Crystal record: BaFeSO (P21/m)

BaFeSO was derived from BaCoSO (Cmcm) by replacing Co by Fe.

Method
We optimised the atoms and lattice with plane-wave HSE06 in our DFT code, keeping the symmetry. We then ran PBEsol+SOC (VASP) on the result. For comparison we relaxed it with r2SCAN (our DFT code).

Computing times, on virtual CPUs of a shared AMD EPYC server
Method | k-points | One run
HSE06 (our DFT code) | 3×3×3 | 1.7 min on 4 CPUs
r2SCAN (our DFT code) | 5×4×4 | 2 min on 2 CPUs
PBEsol+SOC (VASP) | 5×4×4 | not given
r2SCAN+rVV10 (our DFT code) | 5×4×4 | 3.7 min on 8 CPUs
HSEsol (VASP) | 3×3×2 | not given
PBEsol+DMFT (w2dynamics) | 10×6×10 | not given
One run is the wall time to compute the 16-atom cell from scratch, at fixed geometry with those k-points, plus any analysis of its bands, orbitals and charges, which differs between methods. Semilocal runs correct the energies, forces and stresses of HSE06 (our DFT code) for a coarse k-mesh, and a single run's time leaves them out. DMFT's k-points and times are for primitive cells, which can have fewer atoms, and one run covers its bands and all the iterations of its loop.

To within 0.02 Å, the relaxed crystal has the higher symmetry Cmcm. In a test of crystals so near a higher symmetry, about one in twenty had stopped over 1 meV per atom short of its minimum. The formation energy's elemental references include the S8 molecule. The HSE06 k-mesh is coarse, which can put its gap about 0.05 eV off. Bulk BaFeSO was computed with one antiparallel order, which can lower its symmetry. At its relaxed geometry under PBEsol, the parallel order ends about 245 meV per magnetic atom higher, and no other order was tried. That test may not hold for HSE06, which finds much larger moments.

Properties
Property | Method and value
Band gap (eV) | HSE06 gives 2.77, r2SCAN gives 0.95, PBEsol+SOC gives 0.17
Formation energy (eV/atom) | HSE06 gives −1.935, r2SCAN gives −1.894
Volume per atom (Å³) | HSE06 gives 20.00, r2SCAN gives 19.66
Harmonic-mean hole mass (m_e) | r2SCAN gives 5.19

OFR2 in the program VASP has no result, as it failed a test of convergence. Dynamical mean-field theory (PBEsol+DMFT in w2dynamics; U = 7.2 eV and J = 0.82 eV on Fe d; a static U of 8 eV on O p and 3 eV on S p) describes the paramagnet at 600 K. Such results depend on U and J, and a gap is typically 0.6 eV off. The paramagnet is an insulator, whose states are 87% Fe d just below the gap and 53% just above. It has a gap of about 1.8 eV and unscreened d moments of up to 3.8 μB.

Stability
At 0 K, HSE06 finds no imaginary vibration at the zone centre.

Structure
The crystal is monoclinic (P21/m). Its primitive cell in POSCAR format:
BaFeSO
1.0
0 0 6.2237
2.0375 -6.309 0
8.1494 -0.0002 0
O S Fe Ba
4 4 4 4
Direct
0.5 0 0
0 0 0
0.5 0 0.5
0 0 0.5
0.75 0.6193 0.3452
0.25 0.3807 0.1548
0.75 0.6194 0.8451
0.25 0.3806 0.6549
0.75 0.8234 0.0442
0.25 0.1766 0.4558
0.75 0.8234 0.5442
0.25 0.1766 0.9558
0.75 0.2425 0.1894
0.25 0.7575 0.3106
0.75 0.2425 0.6894
0.25 0.7575 0.8106